Relaxed structures: Al6PAs2Sb3

Biaxial strain was applied to Al6PAs2Sb3 in the (0001) plane. Positive strain is tensile. Indices refer to the conventional cell of the ordered crystal (P3m1). The atoms and the rest of the lattice relaxed, so that the only stress is the imposed one.

Al6PAs2Sb3 (P3m1), relaxed in r2SCAN (VASP):
{"group": "P3m1", "cell": {"a": 4.155, "c": 20.595}, "sites": [["Al", "1b", "1/3", "2/3", 0.0025], ["Al", "1b", "1/3", "2/3", 0.3302], ["Al", "1b", "1/3", "2/3", 0.6658], ["Al", "1c", "2/3", "1/3", 0.1512], ["Al", "1c", "2/3", "1/3", 0.509], ["Al", "1c", "2/3", "1/3", 0.845], ["As", "1c", "2/3", "1/3", 0.629], ["As", "1c", "2/3", "1/3", 0.9649], ["P", "1b", "1/3", "2/3", 0.1184], ["Sb", "1b", "1/3", "2/3", 0.4595], ["Sb", "1b", "1/3", "2/3", 0.7955], ["Sb", "1c", "2/3", "1/3", 0.2811]]}

Al6PAs2Sb3 (P3m1), relaxed in PBEsol (VASP):
{"group": "P3m1", "cell": {"a": 4.15, "c": 20.554}, "sites": [["Al", "1b", "1/3", "2/3", 0.0027], ["Al", "1b", "1/3", "2/3", 0.33], ["Al", "1b", "1/3", "2/3", 0.6658], ["Al", "1c", "2/3", "1/3", 0.1508], ["Al", "1c", "2/3", "1/3", 0.5088], ["Al", "1c", "2/3", "1/3", 0.8452], ["As", "1c", "2/3", "1/3", 0.6291], ["As", "1c", "2/3", "1/3", 0.9654], ["P", "1b", "1/3", "2/3", 0.1188], ["Sb", "1b", "1/3", "2/3", 0.4593], ["Sb", "1b", "1/3", "2/3", 0.7955], ["Sb", "1c", "2/3", "1/3", 0.2807]]}

Al6PAs2Sb3 (P3m1), relaxed in SCAN+rVV10 (VASP):
{"group": "P3m1", "cell": {"a": 4.142, "c": 20.545}, "sites": [["Al", "1b", "1/3", "2/3", 0.0032], ["Al", "1b", "1/3", "2/3", 0.3302], ["Al", "1b", "1/3", "2/3", 0.6653], ["Al", "1c", "2/3", "1/3", 0.1515], ["Al", "1c", "2/3", "1/3", 0.5084], ["Al", "1c", "2/3", "1/3", 0.8451], ["As", "1c", "2/3", "1/3", 0.6284], ["As", "1c", "2/3", "1/3", 0.9653], ["P", "1b", "1/3", "2/3", 0.1193], ["Sb", "1b", "1/3", "2/3", 0.4591], ["Sb", "1b", "1/3", "2/3", 0.7952], ["Sb", "1c", "2/3", "1/3", 0.2811]]}

Al6PAs2Sb3 (P3m1), -1.5% biaxial strain in the (0001) plane, relaxed in r2SCAN (VASP):
{"group": "P3m1", "cell": {"a": 4.093, "c": 20.732}, "sites": [["Al", "1b", "1/3", "2/3", 0.003], ["Al", "1b", "1/3", "2/3", 0.3308], ["Al", "1b", "1/3", "2/3", 0.6662], ["Al", "1c", "2/3", "1/3", 0.1515], ["Al", "1c", "2/3", "1/3", 0.5096], ["Al", "1c", "2/3", "1/3", 0.8457], ["As", "1c", "2/3", "1/3", 0.6286], ["As", "1c", "2/3", "1/3", 0.9645], ["P", "1b", "1/3", "2/3", 0.118], ["Sb", "1b", "1/3", "2/3", 0.4589], ["Sb", "1b", "1/3", "2/3", 0.7948], ["Sb", "1c", "2/3", "1/3", 0.2802]]}

Al6PAs2Sb3 (P3m1), -1.5% biaxial strain in the (0001) plane, relaxed in PBEsol (VASP):
{"group": "P3m1", "cell": {"a": 4.088, "c": 20.71}, "sites": [["Al", "1b", "1/3", "2/3", 0.0032], ["Al", "1b", "1/3", "2/3", 0.3306], ["Al", "1b", "1/3", "2/3", 0.6663], ["Al", "1c", "2/3", "1/3", 0.1512], ["Al", "1c", "2/3", "1/3", 0.5096], ["Al", "1c", "2/3", "1/3", 0.8459], ["As", "1c", "2/3", "1/3", 0.6287], ["As", "1c", "2/3", "1/3", 0.9649], ["P", "1b", "1/3", "2/3", 0.1183], ["Sb", "1b", "1/3", "2/3", 0.4586], ["Sb", "1b", "1/3", "2/3", 0.7948], ["Sb", "1c", "2/3", "1/3", 0.2798]]}

Al6PAs2Sb3 (P3m1), -1.5% biaxial strain in the (0001) plane, relaxed in SCAN+rVV10 (VASP):
{"group": "P3m1", "cell": {"a": 4.079, "c": 20.689}, "sites": [["Al", "1b", "1/3", "2/3", 0.0036], ["Al", "1b", "1/3", "2/3", 0.3308], ["Al", "1b", "1/3", "2/3", 0.6658], ["Al", "1c", "2/3", "1/3", 0.1518], ["Al", "1c", "2/3", "1/3", 0.5091], ["Al", "1c", "2/3", "1/3", 0.8458], ["As", "1c", "2/3", "1/3", 0.6281], ["As", "1c", "2/3", "1/3", 0.9649], ["P", "1b", "1/3", "2/3", 0.1188], ["Sb", "1b", "1/3", "2/3", 0.4585], ["Sb", "1b", "1/3", "2/3", 0.7945], ["Sb", "1c", "2/3", "1/3", 0.2802]]}

Al6PAs2Sb3 (P3m1), -0.75% biaxial strain in the (0001) plane, relaxed in r2SCAN (VASP):
{"group": "P3m1", "cell": {"a": 4.124, "c": 20.663}, "sites": [["Al", "1b", "1/3", "2/3", 0.0028], ["Al", "1b", "1/3", "2/3", 0.3305], ["Al", "1b", "1/3", "2/3", 0.666], ["Al", "1c", "2/3", "1/3", 0.1514], ["Al", "1c", "2/3", "1/3", 0.5093], ["Al", "1c", "2/3", "1/3", 0.8453], ["As", "1c", "2/3", "1/3", 0.6288], ["As", "1c", "2/3", "1/3", 0.9647], ["P", "1b", "1/3", "2/3", 0.1182], ["Sb", "1b", "1/3", "2/3", 0.4592], ["Sb", "1b", "1/3", "2/3", 0.7952], ["Sb", "1c", "2/3", "1/3", 0.2807]]}

Al6PAs2Sb3 (P3m1), -0.75% biaxial strain in the (0001) plane, relaxed in PBEsol (VASP):
{"group": "P3m1", "cell": {"a": 4.119, "c": 20.631}, "sites": [["Al", "1b", "1/3", "2/3", 0.003], ["Al", "1b", "1/3", "2/3", 0.3303], ["Al", "1b", "1/3", "2/3", 0.6661], ["Al", "1c", "2/3", "1/3", 0.151], ["Al", "1c", "2/3", "1/3", 0.5092], ["Al", "1c", "2/3", "1/3", 0.8455], ["As", "1c", "2/3", "1/3", 0.6289], ["As", "1c", "2/3", "1/3", 0.9651], ["P", "1b", "1/3", "2/3", 0.1186], ["Sb", "1b", "1/3", "2/3", 0.4589], ["Sb", "1b", "1/3", "2/3", 0.7952], ["Sb", "1c", "2/3", "1/3", 0.2802]]}

Al6PAs2Sb3 (P3m1), -0.75% biaxial strain in the (0001) plane, relaxed in SCAN+rVV10 (VASP):
{"group": "P3m1", "cell": {"a": 4.11, "c": 20.617}, "sites": [["Al", "1b", "1/3", "2/3", 0.0034], ["Al", "1b", "1/3", "2/3", 0.3305], ["Al", "1b", "1/3", "2/3", 0.6655], ["Al", "1c", "2/3", "1/3", 0.1517], ["Al", "1c", "2/3", "1/3", 0.5087], ["Al", "1c", "2/3", "1/3", 0.8455], ["As", "1c", "2/3", "1/3", 0.6282], ["As", "1c", "2/3", "1/3", 0.9651], ["P", "1b", "1/3", "2/3", 0.1191], ["Sb", "1b", "1/3", "2/3", 0.4588], ["Sb", "1b", "1/3", "2/3", 0.7948], ["Sb", "1c", "2/3", "1/3", 0.2807]]}

Al6PAs2Sb3 (P3m1), +0.75% biaxial strain in the (0001) plane, relaxed in r2SCAN (VASP):
{"group": "P3m1", "cell": {"a": 4.186, "c": 20.529}, "sites": [["Al", "1b", "1/3", "2/3", 0.0024], ["Al", "1b", "1/3", "2/3", 0.3299], ["Al", "1b", "1/3", "2/3", 0.6655], ["Al", "1c", "2/3", "1/3", 0.1511], ["Al", "1c", "2/3", "1/3", 0.5086], ["Al", "1c", "2/3", "1/3", 0.8447], ["As", "1c", "2/3", "1/3", 0.6291], ["As", "1c", "2/3", "1/3", 0.965], ["P", "1b", "1/3", "2/3", 0.1186], ["Sb", "1b", "1/3", "2/3", 0.4598], ["Sb", "1b", "1/3", "2/3", 0.7958], ["Sb", "1c", "2/3", "1/3", 0.2815]]}

Al6PAs2Sb3 (P3m1), +0.75% biaxial strain in the (0001) plane, relaxed in PBEsol (VASP):
{"group": "P3m1", "cell": {"a": 4.182, "c": 20.479}, "sites": [["Al", "1b", "1/3", "2/3", 0.0025], ["Al", "1b", "1/3", "2/3", 0.3296], ["Al", "1b", "1/3", "2/3", 0.6655], ["Al", "1c", "2/3", "1/3", 0.1506], ["Al", "1c", "2/3", "1/3", 0.5085], ["Al", "1c", "2/3", "1/3", 0.8448], ["As", "1c", "2/3", "1/3", 0.6293], ["As", "1c", "2/3", "1/3", 0.9656], ["P", "1b", "1/3", "2/3", 0.119], ["Sb", "1b", "1/3", "2/3", 0.4596], ["Sb", "1b", "1/3", "2/3", 0.7958], ["Sb", "1c", "2/3", "1/3", 0.2811]]}

Al6PAs2Sb3 (P3m1), +0.75% biaxial strain in the (0001) plane, relaxed in SCAN+rVV10 (VASP):
{"group": "P3m1", "cell": {"a": 4.173, "c": 20.478}, "sites": [["Al", "1b", "1/3", "2/3", 0.003], ["Al", "1b", "1/3", "2/3", 0.3298], ["Al", "1b", "1/3", "2/3", 0.6651], ["Al", "1c", "2/3", "1/3", 0.1513], ["Al", "1c", "2/3", "1/3", 0.5081], ["Al", "1c", "2/3", "1/3", 0.8448], ["As", "1c", "2/3", "1/3", 0.6286], ["As", "1c", "2/3", "1/3", 0.9654], ["P", "1b", "1/3", "2/3", 0.1194], ["Sb", "1b", "1/3", "2/3", 0.4594], ["Sb", "1b", "1/3", "2/3", 0.7955], ["Sb", "1c", "2/3", "1/3", 0.2814]]}

Al6PAs2Sb3 (P3m1), +1.5% biaxial strain in the (0001) plane, relaxed in r2SCAN (VASP):
{"group": "P3m1", "cell": {"a": 4.218, "c": 20.466}, "sites": [["Al", "1b", "1/3", "2/3", 0.0022], ["Al", "1b", "1/3", "2/3", 0.3296], ["Al", "1b", "1/3", "2/3", 0.6653], ["Al", "1c", "2/3", "1/3", 0.151], ["Al", "1c", "2/3", "1/3", 0.5083], ["Al", "1c", "2/3", "1/3", 0.8443], ["As", "1c", "2/3", "1/3", 0.6293], ["As", "1c", "2/3", "1/3", 0.9652], ["P", "1b", "1/3", "2/3", 0.1188], ["Sb", "1b", "1/3", "2/3", 0.4601], ["Sb", "1b", "1/3", "2/3", 0.7961], ["Sb", "1c", "2/3", "1/3", 0.2819]]}

Al6PAs2Sb3 (P3m1), +1.5% biaxial strain in the (0001) plane, relaxed in PBEsol (VASP):
{"group": "P3m1", "cell": {"a": 4.213, "c": 20.406}, "sites": [["Al", "1b", "1/3", "2/3", 0.0023], ["Al", "1b", "1/3", "2/3", 0.3293], ["Al", "1b", "1/3", "2/3", 0.6653], ["Al", "1c", "2/3", "1/3", 0.1505], ["Al", "1c", "2/3", "1/3", 0.5081], ["Al", "1c", "2/3", "1/3", 0.8445], ["As", "1c", "2/3", "1/3", 0.6295], ["As", "1c", "2/3", "1/3", 0.9658], ["P", "1b", "1/3", "2/3", 0.1192], ["Sb", "1b", "1/3", "2/3", 0.4599], ["Sb", "1b", "1/3", "2/3", 0.7962], ["Sb", "1c", "2/3", "1/3", 0.2815]]}

Al6PAs2Sb3 (P3m1), +1.5% biaxial strain in the (0001) plane, relaxed in SCAN+rVV10 (VASP):
{"group": "P3m1", "cell": {"a": 4.204, "c": 20.412}, "sites": [["Al", "1b", "1/3", "2/3", 0.0028], ["Al", "1b", "1/3", "2/3", 0.3295], ["Al", "1b", "1/3", "2/3", 0.6649], ["Al", "1c", "2/3", "1/3", 0.1512], ["Al", "1c", "2/3", "1/3", 0.5078], ["Al", "1c", "2/3", "1/3", 0.8445], ["As", "1c", "2/3", "1/3", 0.6288], ["As", "1c", "2/3", "1/3", 0.9656], ["P", "1b", "1/3", "2/3", 0.1196], ["Sb", "1b", "1/3", "2/3", 0.4597], ["Sb", "1b", "1/3", "2/3", 0.7959], ["Sb", "1c", "2/3", "1/3", 0.2818]]}

Al6PAs2Sb3 (P3m1), +1.5% biaxial strain in the (0001) plane, other dimensions held, relaxed in r2SCAN (VASP):
{"group": "P3m1", "cell": {"a": 4.218, "c": 20.595}, "sites": [["Al", "1b", "1/3", "2/3", 0.0023], ["Al", "1b", "1/3", "2/3", 0.3298], ["Al", "1b", "1/3", "2/3", 0.6655], ["Al", "1c", "2/3", "1/3", 0.1512], ["Al", "1c", "2/3", "1/3", 0.5084], ["Al", "1c", "2/3", "1/3", 0.8445], ["As", "1c", "2/3", "1/3", 0.6291], ["As", "1c", "2/3", "1/3", 0.965], ["P", "1b", "1/3", "2/3", 0.1186], ["Sb", "1b", "1/3", "2/3", 0.46], ["Sb", "1b", "1/3", "2/3", 0.796], ["Sb", "1c", "2/3", "1/3", 0.2818]]}

Al6PAs2Sb3 (P3m1), +1.5% biaxial strain in the (0001) plane, other dimensions held, relaxed in PBEsol (VASP):
{"group": "P3m1", "cell": {"a": 4.213, "c": 20.554}, "sites": [["Al", "1b", "1/3", "2/3", 0.0024], ["Al", "1b", "1/3", "2/3", 0.3295], ["Al", "1b", "1/3", "2/3", 0.6655], ["Al", "1c", "2/3", "1/3", 0.1508], ["Al", "1c", "2/3", "1/3", 0.5082], ["Al", "1c", "2/3", "1/3", 0.8446], ["As", "1c", "2/3", "1/3", 0.6293], ["As", "1c", "2/3", "1/3", 0.9655], ["P", "1b", "1/3", "2/3", 0.1189], ["Sb", "1b", "1/3", "2/3", 0.4598], ["Sb", "1b", "1/3", "2/3", 0.796], ["Sb", "1c", "2/3", "1/3", 0.2814]]}

Al6PAs2Sb3 (P3m1), +1.5% biaxial strain in the (0001) plane, other dimensions held, relaxed in SCAN+rVV10 (VASP):
{"group": "P3m1", "cell": {"a": 4.204, "c": 20.544}, "sites": [["Al", "1b", "1/3", "2/3", 0.003], ["Al", "1b", "1/3", "2/3", 0.3297], ["Al", "1b", "1/3", "2/3", 0.6651], ["Al", "1c", "2/3", "1/3", 0.1514], ["Al", "1c", "2/3", "1/3", 0.5079], ["Al", "1c", "2/3", "1/3", 0.8447], ["As", "1c", "2/3", "1/3", 0.6286], ["As", "1c", "2/3", "1/3", 0.9654], ["P", "1b", "1/3", "2/3", 0.1194], ["Sb", "1b", "1/3", "2/3", 0.4595], ["Sb", "1b", "1/3", "2/3", 0.7957], ["Sb", "1c", "2/3", "1/3", 0.2817]]}
